Relaxed structures: Cs2La2TeSe3

Biaxial strain was applied to Cs2La2TeSe3 in the (11-20) plane. Positive strain is tensile. Indices refer to the conventional cell of the ordered crystal (P3m1). The atoms and the rest of the lattice relaxed, so that the only stress is the imposed one.

Cs2La2TeSe3 (P3m1), relaxed in HSE06 (VASP):
{"group": "P3m1", "cell": {"a": 4.536, "c": 17.006}, "sites": [["Cs", "1a", 0, 0, 0.9851], ["Cs", "1b", "1/3", "2/3", 0.4986], ["La", "1c", "2/3", "1/3", 0.2555], ["La", "1c", "2/3", "1/3", 0.7414], ["Se", "1a", 0, 0, 0.3465], ["Se", "1a", 0, 0, 0.6486], ["Se", "1b", "1/3", "2/3", 0.8333], ["Te", "1b", "1/3", "2/3", 0.1455]]}

Cs2La2TeSe3 (P3m1), +1% biaxial strain in the (11-20) plane, relaxed in HSE06 (VASP):
{"group": "Cm", "cell": {"a": 7.936, "b": 4.506, "c": 17.177, "beta": 90.0}, "sites": [["Cs", "2a", 0.1692, 0.5, 0.5013], ["Cs", "2a", 0.497, 0.5, 0.0148], ["La", "2a", 0.3332, 0, 0.2586], ["La", "2a", 0.3338, 0, 0.7446], ["Se", "2a", 0.0009, 0, 0.3508], ["Se", "2a", 0.0017, 0, 0.6541], ["Se", "2a", 0.1654, 0.5, 0.1673], ["Te", "2a", 0.1655, 0.5, 0.8539]]}

Cs2La2TeSe3 (P3m1), +1% biaxial strain in the (11-20) plane, relaxed in PBEsol (VASP):
{"group": "Cm", "cell": {"a": 7.841, "b": 4.449, "c": 16.898, "beta": 90.0}, "sites": [["Cs", "2a", 0.1699, 0.5, 0.5013], ["Cs", "2a", 0.4964, 0.5, 0.0151], ["La", "2a", 0.3332, 0, 0.2586], ["La", "2a", 0.3337, 0, 0.7443], ["Se", "2a", 0.0012, 0, 0.3516], ["Se", "2a", 0.002, 0, 0.6532], ["Se", "2a", 0.1651, 0.5, 0.1665], ["Te", "2a", 0.1652, 0.5, 0.8549]]}

Cs2La2TeSe3 (P3m1), +1% biaxial strain in the (11-20) plane, relaxed in r2SCAN (VASP):
{"group": "Cm", "cell": {"a": 7.948, "b": 4.512, "c": 17.222, "beta": 90.0}, "sites": [["Cs", "2a", 0.1696, 0.5, 0.5014], ["Cs", "2a", 0.4967, 0.5, 0.0152], ["La", "2a", 0.3332, 0, 0.2588], ["La", "2a", 0.3337, 0, 0.7444], ["Se", "2a", 0.001, 0, 0.3509], ["Se", "2a", 0.0017, 0, 0.6537], ["Se", "2a", 0.1654, 0.5, 0.1672], ["Te", "2a", 0.1654, 0.5, 0.8538]]}

Cs2La2TeSe3 (P3m1), +2% biaxial strain in the (11-20) plane, relaxed in HSE06 (VASP):
{"group": "Cm", "cell": {"a": 8.014, "b": 4.479, "c": 17.347, "beta": 90.0}, "sites": [["Cs", "2a", 0.1713, 0.5, 0.5013], ["Cs", "2a", 0.4944, 0.5, 0.0147], ["La", "2a", 0.3329, 0, 0.2586], ["La", "2a", 0.3345, 0, 0.7447], ["Se", "2a", 0.0014, 0, 0.3503], ["Se", "2a", 0.0033, 0, 0.6548], ["Se", "2a", 0.1642, 0.5, 0.1678], ["Te", "2a", 0.1647, 0.5, 0.8533]]}

Cs2La2TeSe3 (P3m1), +2% biaxial strain in the (11-20) plane, relaxed in PBEsol (VASP):
{"group": "Cm", "cell": {"a": 7.919, "b": 4.419, "c": 17.066, "beta": 90.0}, "sites": [["Cs", "2a", 0.1725, 0.5, 0.5013], ["Cs", "2a", 0.4933, 0.5, 0.0149], ["La", "2a", 0.333, 0, 0.2586], ["La", "2a", 0.3341, 0, 0.7444], ["Se", "2a", 0.0023, 0, 0.3511], ["Se", "2a", 0.0038, 0, 0.6538], ["Se", "2a", 0.1636, 0.5, 0.167], ["Te", "2a", 0.164, 0.5, 0.8544]]}

Cs2La2TeSe3 (P3m1), +2% biaxial strain in the (11-20) plane, relaxed in r2SCAN (VASP):
{"group": "Cm", "cell": {"a": 8.027, "b": 4.484, "c": 17.393, "beta": 90.0}, "sites": [["Cs", "2a", 0.1719, 0.5, 0.5014], ["Cs", "2a", 0.494, 0.5, 0.0151], ["La", "2a", 0.3331, 0, 0.2588], ["La", "2a", 0.3342, 0, 0.7445], ["Se", "2a", 0.0017, 0, 0.3504], ["Se", "2a", 0.0032, 0, 0.6543], ["Se", "2a", 0.1643, 0.5, 0.1678], ["Te", "2a", 0.1644, 0.5, 0.8532]]}

Cs2La2TeSe3 (P3m1), +3% biaxial strain in the (11-20) plane, relaxed in HSE06 (VASP):
{"group": "Cm", "cell": {"a": 8.093, "b": 4.455, "c": 17.517, "beta": 90.0}, "sites": [["Cs", "2a", 0.1726, 0.5, 0.5012], ["Cs", "2a", 0.4924, 0.5, 0.0145], ["La", "2a", 0.3325, 0, 0.2586], ["La", "2a", 0.3353, 0, 0.7448], ["Se", "2a", 0.0017, 0, 0.3497], ["Se", "2a", 0.0049, 0, 0.6555], ["Se", "2a", 0.1631, 0.5, 0.1684], ["Te", "2a", 0.1642, 0.5, 0.8527]]}

Cs2La2TeSe3 (P3m1), +3% biaxial strain in the (11-20) plane, relaxed in PBEsol (VASP):
{"group": "Cm", "cell": {"a": 7.996, "b": 4.392, "c": 17.233, "beta": 90.0}, "sites": [["Cs", "2a", 0.1743, 0.5, 0.5012], ["Cs", "2a", 0.491, 0.5, 0.0148], ["La", "2a", 0.3329, 0, 0.2586], ["La", "2a", 0.3346, 0, 0.7445], ["Se", "2a", 0.0031, 0, 0.3505], ["Se", "2a", 0.0054, 0, 0.6545], ["Se", "2a", 0.1624, 0.5, 0.1676], ["Te", "2a", 0.1629, 0.5, 0.8538]]}

Cs2La2TeSe3 (P3m1), +3% biaxial strain in the (11-20) plane, relaxed in r2SCAN (VASP):
{"group": "Cm", "cell": {"a": 8.105, "b": 4.458, "c": 17.563, "beta": 90.0}, "sites": [["Cs", "2a", 0.1737, 0.5, 0.5014], ["Cs", "2a", 0.4917, 0.5, 0.015], ["La", "2a", 0.3331, 0, 0.2588], ["La", "2a", 0.3345, 0, 0.7446], ["Se", "2a", 0.0024, 0, 0.3499], ["Se", "2a", 0.0043, 0, 0.655], ["Se", "2a", 0.1635, 0.5, 0.1683], ["Te", "2a", 0.1634, 0.5, 0.8526]]}

Cs2La2TeSe3 (P3m1), +3% biaxial strain in the (11-20) plane, other dimensions held, relaxed in HSE06 (VASP):
{"group": "Cm", "cell": {"a": 8.093, "b": 4.536, "c": 17.517, "beta": 90.0}, "sites": [["Cs", "2a", 0.17, 0.5, 0.5011], ["Cs", "2a", 0.4957, 0.5, 0.0143], ["La", "2a", 0.3332, 0, 0.2586], ["La", "2a", 0.3341, 0, 0.7449], ["Se", "2a", 0.0012, 0, 0.3489], ["Se", "2a", 0.0026, 0, 0.6565], ["Se", "2a", 0.1649, 0.5, 0.1693], ["Te", "2a", 0.1649, 0.5, 0.852]]}

Cs2La2TeSe3 (P3m1), +3% biaxial strain in the (11-20) plane, other dimensions held, relaxed in PBEsol (VASP):
{"group": "Cm", "cell": {"a": 7.996, "b": 4.482, "c": 17.233, "beta": 90.0}, "sites": [["Cs", "2a", 0.1706, 0.5, 0.5011], ["Cs", "2a", 0.4952, 0.5, 0.0147], ["La", "2a", 0.3332, 0, 0.2586], ["La", "2a", 0.334, 0, 0.7445], ["Se", "2a", 0.0017, 0, 0.3496], ["Se", "2a", 0.0031, 0, 0.6556], ["Se", "2a", 0.1644, 0.5, 0.1686], ["Te", "2a", 0.1646, 0.5, 0.8529]]}

Cs2La2TeSe3 (P3m1), +3% biaxial strain in the (11-20) plane, other dimensions held, relaxed in r2SCAN (VASP):
{"group": "Cm", "cell": {"a": 8.105, "b": 4.543, "c": 17.563, "beta": 90.0}, "sites": [["Cs", "2a", 0.1706, 0.5, 0.5013], ["Cs", "2a", 0.4953, 0.5, 0.0148], ["La", "2a", 0.3334, 0, 0.2587], ["La", "2a", 0.3339, 0, 0.7446], ["Se", "2a", 0.0014, 0, 0.349], ["Se", "2a", 0.0023, 0, 0.6559], ["Se", "2a", 0.1651, 0.5, 0.1692], ["Te", "2a", 0.1647, 0.5, 0.8518]]}
